Computed properties of Ta3Ni4Cu (Pmmm)

This crystal was modelled from Ta3Ru4Cu (Pmmm) by replacing Ru by Ni.

Method
We optimised the atoms and lattice with plane-wave PBEsol in VASP, keeping the symmetry. For comparison we relaxed it with the machine-learned potential MACE-MPA-0.

Computing times, on virtual CPUs of a shared AMD EPYC server
Method | k-points | One run
PBEsol (VASP) | 11×9×4 | 93 s on 4 CPUs
r2SCAN (VASP) | 11×9×4 | 2.1 min on 16 CPUs
MACE-MPA-0 | n/a | under 1 s on 1 CPU
One run is the wall time to compute the 8-atom cell from scratch, at fixed geometry with those k-points, plus any analysis of its bands, orbitals and charges, which differs between methods.

The cell's proportions changed by 28% as it relaxed. The properties listed below are for a state with no moment on Ni. The density of states is a broadened average over interpolated bands, and can be 20% or more from the value at the Fermi level itself.

Properties
Method | Formation energy (eV/atom) | Volume per atom (Å³) | Bulk modulus (GPa) | Density of states at E_F (states/eV per atom)
PBEsol | −0.091 | 13.15 | n/a | 0.86
MACE-MPA-0 | −0.108 | 13.58 | 190 | n/a

It has no band gap in PBEsol, and the states at the Fermi level are mainly Ni d and Ta d.

Stability
At 0 K, MACE-MPA-0 finds no imaginary vibration in a supercell of 32 atoms.

Structure
{"space_group": "Pmmm (No. 47)", "abc_angstrom": [3.65, 3.741, 7.705], "angles": [90, 90, 90], "sites": [["Cu", "1c", 0, 0, 0.5], ["Ni", "1f", 0.5, 0.5, 0], ["Ni", "1h", 0.5, 0.5, 0.5], ["Ni", "2s", 0.5, 0, 0.2658], ["Ta", "1a", 0, 0, 0], ["Ta", "2r", 0, 0.5, 0.2544]]}